Relaxed structures: GeSiC2

In GeSiC2, one Ge atom in 9 was replaced by Al, Ga or Bi. All runs used one cell of 36 atoms, in which the atoms and the lattice relaxed.

GeSiC2 (P-6m2), relaxed in rev-vdW-DF2 (VASP):
{"group": "P-6m2", "cell": {"a": 3.168, "c": 6.913}, "sites": [["C", "1a", 0, 0, 0], ["C", "1f", "2/3", "1/3", 0.5], ["Ge", "1b", 0, 0, 0.5], ["Si", "1c", "1/3", "2/3", 0]]}

Al substituting for Ge in GeSiC2 (P-6m2), 1 in 9, relaxed in r2SCAN+D3(BJ) (VASP):
{"group": "R3m", "cell": {"a": 9.423, "c": 20.858}, "sites": [["Al", "3a", 0, 0, 0.7942], ["C", "3a", 0, 0, 0.337], ["C", "3a", 0, 0, 0.6803], ["C", "3a", 0, 0, 0.9988], ["C", "9b", 0.2217, 0.4434, 0.4854], ["C", "9b", 0.2218, 0.4436, 0.1771], ["C", "9b", 0.2219, 0.4438, 0.8352], ["C", "18c", 0.0001, 0.3329, 0.0003], ["Ge", "3a", 0, 0, 0.1711], ["Ge", "3a", 0, 0, 0.5056], ["Ge", "18c", 0.0035, 0.3347, 0.501], ["Si", "9b", 0.109, 0.5545, 0.336], ["Si", "9b", 0.1106, 0.2212, 0.9987], ["Si", "9b", 0.1106, 0.5553, 0.0025]]}

Al substituting for Ge in GeSiC2 (P-6m2), 1 in 9, relaxed in rev-vdW-DF2 (VASP):
{"group": "R3m", "cell": {"a": 9.489, "c": 20.661}, "sites": [["Al", "3a", 0, 0, 0.7943], ["C", "3a", 0, 0, 0.3376], ["C", "3a", 0, 0, 0.6801], ["C", "3a", 0, 0, 0.9985], ["C", "9b", 0.2218, 0.4435, 0.4859], ["C", "9b", 0.2219, 0.4437, 0.177], ["C", "9b", 0.2219, 0.4438, 0.8348], ["C", "18c", 0.0001, 0.3329, 0.0001], ["Ge", "3a", 0, 0, 0.1708], ["Ge", "3a", 0, 0, 0.505], ["Ge", "18c", 0.0035, 0.3347, 0.5016], ["Si", "9b", 0.1091, 0.5545, 0.3354], ["Si", "9b", 0.1105, 0.5553, 0.0028], ["Si", "9b", 0.1106, 0.2211, 0.9986]]}

Ga substituting for Ge in GeSiC2 (P-6m2), 1 in 9, relaxed in r2SCAN+D3(BJ) (VASP):
36
Lattice="-4.7416 -2.776 7.0048 -0.0008 5.4043 6.9412 -4.7401 2.776 -7.0034" pbc="T T T"
Ga -4.75 2.64 -3.492
C -6.333 0.118 0.008
C -3.172 0.118 0.008
Si -6.333 1.939 -0.007
Si -3.172 1.939 -0.007
C -4.753 2.845 -0.007
Si -4.753 4.666 -0.02
Ge -6.333 -0.128 3.501
Ge -3.167 -0.128 3.5
C -7.886 0.784 3.501
C -4.75 0.768 3.487
C -1.615 0.784 3.5
Ge -7.905 2.582 3.483
Ge -4.75 2.59 3.475
Ge -1.595 2.582 3.482
C -6.333 3.498 3.468
C -3.168 3.498 3.468
Ge -6.321 5.316 3.458
Ge -3.179 5.316 3.458
C -4.75 6.194 3.453
Si -4.753 4.617 6.947
C -4.753 -2.658 7.022
Si -4.753 -0.839 7.008
C -6.333 0.068 6.993
C -3.174 0.068 6.992
Si -6.335 1.889 6.973
Si -3.172 1.889 6.972
C -7.914 2.796 6.975
C -4.753 2.795 6.96
C -1.593 2.796 6.975
Si -7.915 4.617 6.97
Si -1.592 4.617 6.969
C -4.751 0.721 10.48
Ge -4.751 2.541 10.465
C -6.332 3.448 10.456
C -3.17 3.448 10.455

Ga substituting for Ge in GeSiC2 (P-6m2), 1 in 9, relaxed in rev-vdW-DF2 (VASP):
36
Lattice="-4.7776 -2.7963 6.9303 -0.0035 5.4366 6.8627 -4.7702 2.7961 -6.9251" pbc="T T T"
Ga -4.781 2.664 -3.454
C -6.378 0.112 0.011
C -3.194 0.112 0.009
Si -6.377 1.945 -0.005
Si -3.194 1.945 -0.008
C -4.786 2.856 -0.004
Si -4.786 4.69 -0.017
C -4.785 0.779 3.449
Ge -7.962 2.604 3.446
Ge -4.784 2.612 3.435
Ge -1.607 2.604 3.442
C -6.378 3.526 3.431
C -3.191 3.526 3.429
Ge -6.366 5.355 3.424
Ge -3.202 5.355 3.422
C -4.784 6.241 3.418
Ge -6.379 -0.123 3.465
Ge -3.191 -0.123 3.462
C -7.944 0.793 3.462
C -1.626 0.794 3.458
C -4.789 -2.685 6.947
Si -4.789 -0.853 6.934
C -6.38 0.059 6.917
C -3.199 0.059 6.916
Si -6.381 1.892 6.898
Si -3.197 1.892 6.896
C -7.972 2.805 6.902
C -4.789 2.804 6.883
C -1.607 2.805 6.898
Si -7.973 4.637 6.898
Si -4.789 4.638 6.87
Si -1.606 4.637 6.895
C -6.38 3.474 10.342
C -3.196 3.474 10.34
C -4.788 0.728 10.362
Ge -4.788 2.561 10.351

Bi substituting for Ge in GeSiC2 (P-6m2), 1 in 9, spin-polarized, relaxed in r2SCAN+D3(BJ) (VASP):
{"group": "R3m", "cell": {"a": 9.45, "c": 22.332}, "sites": [["Bi", "3a", 0, 0, 0.7983], ["C", "3a", 0, 0, 0.3309], ["C", "3a", 0, 0, 0.654], ["C", "3a", 0, 0, 0.9993], ["C", "9b", 0.22, 0.4401, 0.5125], ["C", "9b", 0.2216, 0.4432, 0.8285], ["C", "9b", 0.2218, 0.4435, 0.1803], ["C", "18c", 0.0001, 0.3334, 0.9966], ["Ge", "3a", 0, 0, 0.16], ["Ge", "3a", 0, 0, 0.5171], ["Ge", "18c", 0.0013, 0.3337, 0.1727], ["Si", "9b", 0.1095, 0.5548, 0.326], ["Si", "9b", 0.1107, 0.2214, 0.9973], ["Si", "9b", 0.1111, 0.2221, 0.3302]]}

Bi substituting for Ge in GeSiC2 (P-6m2), 1 in 9, spin-polarized, relaxed in rev-vdW-DF2 (VASP):
{"group": "R3m", "cell": {"a": 9.515, "c": 22.019}, "sites": [["Bi", "3a", 0, 0, 0.7984], ["C", "3a", 0, 0, 0.331], ["C", "3a", 0, 0, 0.6529], ["C", "3a", 0, 0, 0.9993], ["C", "9b", 0.2203, 0.4405, 0.5145], ["C", "9b", 0.2216, 0.4432, 0.8295], ["C", "9b", 0.2219, 0.4438, 0.1783], ["C", "18c", 0, 0.3332, 0.3298], ["Ge", "3a", 0, 0, 0.1602], ["Ge", "3a", 0, 0, 0.5157], ["Ge", "18c", 0.0011, 0.3339, 0.1729], ["Si", "9b", 0.1094, 0.5547, 0.3255], ["Si", "9b", 0.1107, 0.2214, 0.9971], ["Si", "9b", 0.111, 0.222, 0.3303]]}
